Relaxed structures: Y3AsTe2

In Y3AsTe2, one Y atom in 12 (next to 3 As and 3 Te) was replaced by Sc, Zr or La. All runs used one cell of 24 atoms, in which the atoms and the lattice relaxed.

Sc substituting for Y (next to 3 As and 3 Te) in Y3AsTe2 (P-3m1), 1 in 12, relaxed in r2SCAN:
{"group": "P3m1", "cell": {"a": 8.465, "c": 10.615}, "sites": [["As", "1b", "1/3", "2/3", 0.4994], ["As", "3d", 0.3285, 0.1643, 0.4962], ["Sc", "1a", 0, 0, 0.3697], ["Te", "1a", 0, 0, 0.826], ["Te", "1c", "2/3", "1/3", 0.1734], ["Te", "3d", 0.0022, 0.5011, 0.826], ["Te", "3d", 0.1617, 0.3234, 0.1774], ["Y", "1b", "1/3", "2/3", 0.007], ["Y", "1c", "2/3", "1/3", 0.6381], ["Y", "3d", 0.0006, 0.5003, 0.3568], ["Y", "3d", 0.166, 0.3321, 0.6397], ["Y", "3d", 0.3348, 0.1674, 0.9993]]}

Sc substituting for Y (next to 3 As and 3 Te) in Y3AsTe2 (P-3m1), 1 in 12, relaxed in PBEsol:
{"group": "P3m1", "cell": {"a": 8.348, "c": 10.47}, "sites": [["As", "1b", "1/3", "2/3", 0.4996], ["As", "3d", 0.3288, 0.1644, 0.4959], ["Sc", "1a", 0, 0, 0.3681], ["Te", "1a", 0, 0, 0.8254], ["Te", "1c", "2/3", "1/3", 0.1743], ["Te", "3d", 0.0036, 0.5018, 0.8254], ["Te", "3d", 0.1604, 0.3208, 0.1784], ["Y", "1b", "1/3", "2/3", 0.0093], ["Y", "1c", "2/3", "1/3", 0.6399], ["Y", "3d", 0.0014, 0.5007, 0.3553], ["Y", "3d", 0.1659, 0.3319, 0.6408], ["Y", "3d", 0.3357, 0.1679, 0.9987]]}

Zr substituting for Y (next to 3 As and 3 Te) in Y3AsTe2 (P-3m1), 1 in 12, relaxed in r2SCAN:
{"group": "P3m1", "cell": {"a": 8.46, "c": 10.625}, "sites": [["As", "1b", "1/3", "2/3", 0.5002], ["As", "3d", 0.3329, 0.1664, 0.496], ["Te", "1a", 0, 0, 0.8269], ["Te", "1c", "2/3", "1/3", 0.1732], ["Te", "3d", 0.0045, 0.5022, 0.8259], ["Te", "3d", 0.1603, 0.3206, 0.1781], ["Y", "1b", "1/3", "2/3", 0.0096], ["Y", "1c", "2/3", "1/3", 0.6363], ["Y", "3d", 0.0014, 0.5007, 0.356], ["Y", "3d", 0.1636, 0.3272, 0.6367], ["Y", "3d", 0.3356, 0.1678, 0.999], ["Zr", "1a", 0, 0, 0.3788]]}

Zr substituting for Y (next to 3 As and 3 Te) in Y3AsTe2 (P-3m1), 1 in 12, relaxed in PBEsol:
{"group": "P3m1", "cell": {"a": 8.338, "c": 10.482}, "sites": [["As", "1b", "1/3", "2/3", 0.5003], ["As", "3d", 0.3326, 0.1663, 0.4958], ["Te", "1a", 0, 0, 0.8261], ["Te", "1c", "2/3", "1/3", 0.1744], ["Te", "3d", 0.0064, 0.5032, 0.8251], ["Te", "3d", 0.1586, 0.3171, 0.179], ["Y", "1b", "1/3", "2/3", 0.0126], ["Y", "1c", "2/3", "1/3", 0.6388], ["Y", "3d", 0.0025, 0.5013, 0.3543], ["Y", "3d", 0.1641, 0.3283, 0.6384], ["Y", "3d", 0.3374, 0.1687, 0.998], ["Zr", "1a", 0, 0, 0.3757]]}

La substituting for Y (next to 3 As and 3 Te) in Y3AsTe2 (P-3m1), 1 in 12, relaxed in r2SCAN:
{"group": "P3m1", "cell": {"a": 8.544, "c": 10.688}, "sites": [["As", "1b", "1/3", "2/3", 0.5008], ["As", "3d", 0.3388, 0.1694, 0.5043], ["La", "1a", 0, 0, 0.3508], ["Te", "1a", 0, 0, 0.8264], ["Te", "1c", "2/3", "1/3", 0.1738], ["Te", "3d", 0.1727, 0.3453, 0.1688], ["Te", "3d", 0.5014, 0.0027, 0.8266], ["Y", "1b", "1/3", "2/3", 0.9917], ["Y", "1c", "2/3", "1/3", 0.6446], ["Y", "3d", 0.1671, 0.3343, 0.6421], ["Y", "3d", 0.3308, 0.1654, 0.0013], ["Y", "3d", 0.5004, 0.0007, 0.361]]}

La substituting for Y (next to 3 As and 3 Te) in Y3AsTe2 (P-3m1), 1 in 12, relaxed in PBEsol:
{"group": "P3m1", "cell": {"a": 8.429, "c": 10.537}, "sites": [["As", "1b", "1/3", "2/3", 0.5004], ["As", "3d", 0.3377, 0.1688, 0.5043], ["La", "1a", 0, 0, 0.3492], ["Te", "1a", 0, 0, 0.8256], ["Te", "1c", "2/3", "1/3", 0.1741], ["Te", "3d", 0.1734, 0.3469, 0.1695], ["Te", "3d", 0.502, 0.004, 0.826], ["Y", "1b", "1/3", "2/3", 0.9897], ["Y", "1c", "2/3", "1/3", 0.6453], ["Y", "3d", 0.1675, 0.335, 0.6438], ["Y", "3d", 0.3302, 0.1651, 0.0017], ["Y", "3d", 0.5008, 0.0016, 0.3599]]}
